Relaxed structures: CaCO3

The crystal structure of CaCO3 was changed from Pnma to Ama2, R-3c or C2. The composition was held, and the atoms and the lattice relaxed within each structure's symmetry.

CaCO3 (Ama2), relaxed in r2SCAN (VASP):
{"group": "Ama2", "cell": {"a": 8.544, "b": 6.358, "c": 4.531}, "sites": [["C", "4b", 0.25, 0.3566, 0.5558], ["Ca", "4a", 0, 0, 0.4934], ["O", "4b", 0.25, 0.3927, 0.8354], ["O", "8c", 0.117, 0.3361, 0.4225]]}

CaCO3 (P321), relaxed in r2SCAN (VASP):
{"group": "P321", "cell": {"a": 4.994, "c": 8.619}, "sites": [["C", "1b", 0, 0, 0.5], ["C", "2d", "1/3", "2/3", 0.8294], ["Ca", "1a", 0, 0, 0], ["Ca", "2d", "1/3", "2/3", 0.3348], ["O", "3f", 0, 0.7415, 0.5], ["O", "6g", 0.077, 0.406, 0.8295]]}

CaCO3 (P321), relaxed in PBEsol (VASP):
{"group": "P321", "cell": {"a": 4.981, "c": 8.561}, "sites": [["C", "1b", 0, 0, 0.5], ["C", "2d", "1/3", "2/3", 0.8297], ["Ca", "1a", 0, 0, 0], ["Ca", "2d", "1/3", "2/3", 0.3347], ["O", "3f", 0, 0.7402, 0.5], ["O", "6g", 0.0755, 0.4048, 0.8298]]}
